Relaxed structures: EuCu4P3

In EuCu4P3, every Cu atom was replaced by Li or Co. Each began in the structure of EuCu4P3, and the atoms and the lattice relaxed within its symmetry.

EuCu4P3 (P4/mmm), spin-polarized, relaxed in PBEsol (our DFT code):
{"group": "P4/mmm", "cell": {"a": 3.956, "c": 7.384}, "sites": [["Cu", "4i", 0, 0.5, 0.3243], ["Eu", "1a", 0, 0, 0], ["P", "1b", 0, 0, 0.5], ["P", "2h", 0.5, 0.5, 0.1524]]}

EuCu4P3 (P4/mmm), spin-polarized, relaxed in LDA+U (VASP):
{"group": "P4/mmm", "cell": {"a": 3.961, "c": 7.28}, "sites": [["Cu", "4i", 0, 0.5, 0.325], ["Eu", "1a", 0, 0, 0], ["P", "1b", 0, 0, 0.5], ["P", "2h", 0.5, 0.5, 0.1544]]}

EuCu4P3 (P4/mmm), spin-polarized, relaxed in optPBE-vdW (VASP):
{"group": "P4/mmm", "cell": {"a": 4.06, "c": 7.552}, "sites": [["Cu", "4i", 0, 0.5, 0.3243], ["Eu", "1a", 0, 0, 0], ["P", "1b", 0, 0, 0.5], ["P", "2h", 0.5, 0.5, 0.1514]]}

EuCu4P3 (P4/mmm), spin-polarized, relaxed in r2SCAN (our DFT code):
{"group": "P4/mmm", "cell": {"a": 4.01, "c": 7.427}, "sites": [["Cu", "4i", 0, 0.5, 0.3254], ["Eu", "1a", 0, 0, 0], ["P", "1b", 0, 0, 0.5], ["P", "2h", 0.5, 0.5, 0.1528]]}

EuCu4P3 (P4/mmm), spin-polarized, relaxed in HSE06 (our DFT code):
{"group": "P4/mmm", "cell": {"a": 4.056, "c": 7.448}, "sites": [["Cu", "4i", 0, 0.5, 0.3255], ["Eu", "1a", 0, 0, 0], ["P", "1b", 0, 0, 0.5], ["P", "2h", 0.5, 0.5, 0.1499]]}

EuLi4P3 (P4/mmm), spin-polarized, relaxed in optPBE-vdW (VASP):
{"group": "P4/mmm", "cell": {"a": 4.149, "c": 8.009}, "sites": [["Eu", "1a", 0, 0, 0], ["Li", "4i", 0, 0.5, 0.3352], ["P", "1b", 0, 0, 0.5], ["P", "2h", 0.5, 0.5, 0.1378]]}

EuLi4P3 (P4/mmm), spin-polarized, relaxed in r2SCAN (our DFT code):
{"group": "P4/mmm", "cell": {"a": 4.139, "c": 8.006}, "sites": [["Eu", "1a", 0, 0, 0], ["Li", "4i", 0, 0.5, 0.3359], ["P", "1b", 0, 0, 0.5], ["P", "2h", 0.5, 0.5, 0.1362]]}

EuLi4P3 (P4/mmm), spin-polarized, relaxed in HSE06 (our DFT code):
{"group": "P4/mmm", "cell": {"a": 4.163, "c": 7.968}, "sites": [["Eu", "1a", 0, 0, 0], ["Li", "4i", 0, 0.5, 0.3368], ["P", "1b", 0, 0, 0.5], ["P", "2h", 0.5, 0.5, 0.1358]]}

EuCo4P3 (P4/mmm), spin-polarized, relaxed in LDA+U (VASP):
{"group": "P4/mmm", "cell": {"a": 3.616, "c": 8.116}, "sites": [["Co", "4i", 0, 0.5, 0.3424], ["Eu", "1a", 0, 0, 0], ["P", "1b", 0, 0, 0.5], ["P", "2h", 0.5, 0.5, 0.1988]]}

EuCo4P3 (P4/mmm), spin-polarized, relaxed in optPBE-vdW (VASP):
{"group": "P4/mmm", "cell": {"a": 3.695, "c": 8.256}, "sites": [["Co", "4i", 0, 0.5, 0.3414], ["Eu", "1a", 0, 0, 0], ["P", "1b", 0, 0, 0.5], ["P", "2h", 0.5, 0.5, 0.1966]]}

EuCo4P3 (P4/mmm), spin-polarized, relaxed in r2SCAN (our DFT code):
{"group": "P4/mmm", "cell": {"a": 3.646, "c": 8.248}, "sites": [["Co", "4i", 0, 0.5, 0.3435], ["Eu", "1a", 0, 0, 0], ["P", "1b", 0, 0, 0.5], ["P", "2h", 0.5, 0.5, 0.2013]]}

EuCo4P3 (P4/mmm), spin-polarized, relaxed in HSE06 (our DFT code):
{"group": "P4/mmm", "cell": {"a": 3.634, "c": 8.214}, "sites": [["Co", "4i", 0, 0.5, 0.3437], ["Eu", "1a", 0, 0, 0], ["P", "1b", 0, 0, 0.5], ["P", "2h", 0.5, 0.5, 0.2047]]}

EuCo4P3 (P4/mmm), held on the lattice of EuCu4P3, spin-polarized, relaxed in PBEsol (our DFT code):
{"group": "P4/mmm", "cell": {"a": 3.956, "c": 7.384}, "sites": [["Co", "4i", 0, 0.5, 0.33], ["Eu", "1a", 0, 0, 0], ["P", "1b", 0, 0, 0.5], ["P", "2h", 0.5, 0.5, 0.1868]]}

EuCo4P3 (P4/mmm), held on the lattice of EuCu4P3, spin-polarized, relaxed in optPBE-vdW (VASP):
{"group": "P4/mmm", "cell": {"a": 4.06, "c": 7.552}, "sites": [["Co", "4i", 0, 0.5, 0.3315], ["Eu", "1a", 0, 0, 0], ["P", "1b", 0, 0, 0.5], ["P", "2h", 0.5, 0.5, 0.194]]}

EuCo4P3 (P4/mmm), held on the lattice of EuCu4P3, spin-polarized, relaxed in r2SCAN (our DFT code):
{"group": "P4/mmm", "cell": {"a": 4.01, "c": 7.428}, "sites": [["Co", "4i", 0, 0.5, 0.3326], ["Eu", "1a", 0, 0, 0], ["P", "1b", 0, 0, 0.5], ["P", "2h", 0.5, 0.5, 0.1982]]}

EuCo4P3 (P4/mmm), held on the lattice of EuCu4P3, spin-polarized, relaxed in HSE06 (our DFT code) (doubtful):
{"group": "P4/mmm", "cell": {"a": 4.057, "c": 7.444}, "sites": [["Co", "4i", 0, 0.5, 0.3346], ["Eu", "1a", 0, 0, 0], ["P", "1b", 0, 0, 0.5], ["P", "2h", 0.5, 0.5, 0.1568]]}
